Relaxed structures: BaSrHfTiO6

Biaxial strain was applied to BaSrHfTiO6 in the (100) plane. Positive strain is tensile. Indices refer to the conventional cell of the ordered crystal (Pmmm). On the tetragonal axes of the simpler crystal in which Ba and Sr aren't told apart, (100) is of the type {001}. The atoms and the rest of the lattice relaxed, so that the only stress is the imposed one.

BaSrHfTiO6 (Pmmm), unstable to distortion according to a learned potential, relaxed in PBEsol:
{"group": "Pmmm", "cell": {"a": 4.053, "b": 5.687, "c": 5.691}, "sites": [["Ba", "1e", 0, 0.5, 0], ["Hf", "1b", 0.5, 0, 0], ["O", "1a", 0, 0, 0], ["O", "1g", 0, 0.5, 0.5], ["O", "4v", 0.5, 0.2541, 0.2602], ["Sr", "1c", 0, 0, 0.5], ["Ti", "1h", 0.5, 0.5, 0.5]]}

BaSrHfTiO6 (Pmmm), -2% biaxial strain in the (100) plane, relaxed in PBEsol:
{"group": "Pmmm", "cell": {"a": 4.099, "b": 5.574, "c": 5.577}, "sites": [["Ba", "1e", 0, 0.5, 0], ["Hf", "1b", 0.5, 0, 0], ["O", "1a", 0, 0, 0], ["O", "1g", 0, 0.5, 0.5], ["O", "4v", 0.5, 0.2544, 0.2605], ["Sr", "1c", 0, 0, 0.5], ["Ti", "1h", 0.5, 0.5, 0.5]]}

BaSrHfTiO6 (Pmmm), -1% biaxial strain in the (100) plane, relaxed in PBEsol:
{"group": "Pmmm", "cell": {"a": 4.075, "b": 5.631, "c": 5.634}, "sites": [["Ba", "1e", 0, 0.5, 0], ["Hf", "1b", 0.5, 0, 0], ["O", "1a", 0, 0, 0], ["O", "1g", 0, 0.5, 0.5], ["O", "4v", 0.5, 0.2543, 0.2604], ["Sr", "1c", 0, 0, 0.5], ["Ti", "1h", 0.5, 0.5, 0.5]]}

BaSrHfTiO6 (Pmmm), +1% biaxial strain in the (100) plane, relaxed in PBEsol:
{"group": "Pmmm", "cell": {"a": 4.032, "b": 5.744, "c": 5.748}, "sites": [["Ba", "1e", 0, 0.5, 0], ["Hf", "1b", 0.5, 0, 0], ["O", "1a", 0, 0, 0], ["O", "1g", 0, 0.5, 0.5], ["O", "4v", 0.5, 0.2539, 0.26], ["Sr", "1c", 0, 0, 0.5], ["Ti", "1h", 0.5, 0.5, 0.5]]}

BaSrHfTiO6 (Pmmm), +2% biaxial strain in the (100) plane, relaxed in PBEsol:
{"group": "Pmmm", "cell": {"a": 4.012, "b": 5.801, "c": 5.805}, "sites": [["Ba", "1e", 0, 0.5, 0], ["Hf", "1b", 0.5, 0, 0], ["O", "1a", 0, 0, 0], ["O", "1g", 0, 0.5, 0.5], ["O", "4v", 0.5, 0.2537, 0.2599], ["Sr", "1c", 0, 0, 0.5], ["Ti", "1h", 0.5, 0.5, 0.5]]}

BaSrHfTiO6 (Pmmm), +2% biaxial strain in the (100) plane, other dimensions held, relaxed in PBEsol:
{"group": "Pmmm", "cell": {"a": 4.053, "b": 5.801, "c": 5.805}, "sites": [["Ba", "1e", 0, 0.5, 0], ["Hf", "1b", 0.5, 0, 0], ["O", "1a", 0, 0, 0], ["O", "1g", 0, 0.5, 0.5], ["O", "4v", 0.5, 0.2539, 0.2597], ["Sr", "1c", 0, 0, 0.5], ["Ti", "1h", 0.5, 0.5, 0.5]]}
